Relaxed structures: Au

In pure Au, one Au atom in 27 was replaced by Fe, Cu or Pt. All runs used one cell of 27 atoms, in which the atoms and the lattice relaxed.

Fe substituting for Au in Au (Fm-3m), 1 in 27, spin-polarized, relaxed in PBEsol (VASP):
{"group": "Fm-3m", "cell": {"a": 12.206}, "sites": [["Au", "24e", 0, 0, 0.3336], ["Au", "32f", 0.1668, 0.1668, 0.3332], ["Au", "48h", 0, 0.1644, 0.1644], ["Fe", "4a", 0, 0, 0]]}

Cu substituting for Au in Au (Fm-3m), 1 in 27, relaxed in PBEsol (VASP):
{"group": "Fm-3m", "cell": {"a": 12.197}, "sites": [["Au", "24e", 0, 0, 0.3333], ["Au", "32f", 0.1668, 0.1668, 0.3332], ["Au", "48h", 0, 0.1644, 0.1644], ["Cu", "4a", 0, 0, 0]]}

Pt substituting for Au in Au (Fm-3m), 1 in 27, relaxed in PBEsol (VASP):
{"group": "Fm-3m", "cell": {"a": 12.219}, "sites": [["Au", "24e", 0, 0, 0.3334], ["Au", "32f", 0.1667, 0.1667, 0.3333], ["Au", "48h", 0, 0.166, 0.166], ["Pt", "4a", 0, 0, 0]]}
